Crystal record: Ru4Hf3Si (Im-3m)

Ru4Hf3Si was built from RuSi (Pm-3m) by replacing 75% of the Si by Hf in an ordered pattern.

r2SCAN: meta-GGA DFT (VASP), gave the structure
PBEsol: plane-wave DFT (VASP), relaxed for itself

Computing times, on virtual CPUs of a shared AMD EPYC server
Method | k-points | One run
r2SCAN (VASP) | 8×8×8 | 4.5 min on 1 CPU
PBEsol (VASP) | 8×8×8 | 1.7 min on 1 CPU
HSE06 (VASP) | 8×8×8 | 97 min on 16 CPUs
One run is the wall time to compute the 8-atom cell from scratch, at fixed geometry with those k-points, plus any analysis of its bands, orbitals and charges, which differs between methods. HSE06 (VASP) takes its exact exchange from every second k-point along each axis.

The thermal expansion is from quasi-harmonic theory to first order, for the perfect crystal. Against 74 measured crystals, r2SCAN's mean coefficient was typically 10% off, and one time in ten 30% or more. PBEsol's was no worse, at 9% and 21%. The phonons were computed in supercells, with k-meshes of their own and a smearing of 0.3 eV. The learned potential's expansion is only a rough guide: typically 10% off PBEsol's, and at times a third or more. A metal's electrons add a small part, which the learned potential leaves out. The heat capacity is that of harmonic phonons and any free electrons at the static lattice, with the work of expansion. Against 65 measured crystals, the heat capacity in r2SCAN or PBEsol was typically 1.5% off, and one time in ten 5% or more.

The crystal is cubic (Im-3m). Its primitive cell in fractional coordinates:
a, b, c = 5.454, 5.454, 5.454 Å; α, β, γ = 70.53°, 70.53°, 109.47°
Hf 0.5 0 0
Hf 0.5 0.5 0.5
Hf 0 0 0.5
Si 0 0.5 0
Ru 0 0 0
Ru 0 0.5 0.5
Ru 0.5 0 0.5
Ru 0.5 0.5 0

Formation energy (eV/atom): r2SCAN gives −0.845, PBEsol gives −0.774
Volume per atom (Å³): r2SCAN gives 15.62, PBEsol gives 15.35
Mean linear thermal expansion coefficient at 300 K (10⁻⁶/K): r2SCAN gives 6.80, PBEsol gives 6.93
Heat capacity at constant pressure at 300 K (J/(K·mol of atoms)): r2SCAN gives 23.7, PBEsol gives 23.8

It has no band gap in r2SCAN, and the states at the Fermi level are mainly Ru d and Hf d. It has none in HSE06 either.

At 0 K, r2SCAN finds no imaginary vibration at the zone centre. Its r2SCAN energy of mixing from RuSi and RuHf in the Pm-3m structure is −7 meV/atom.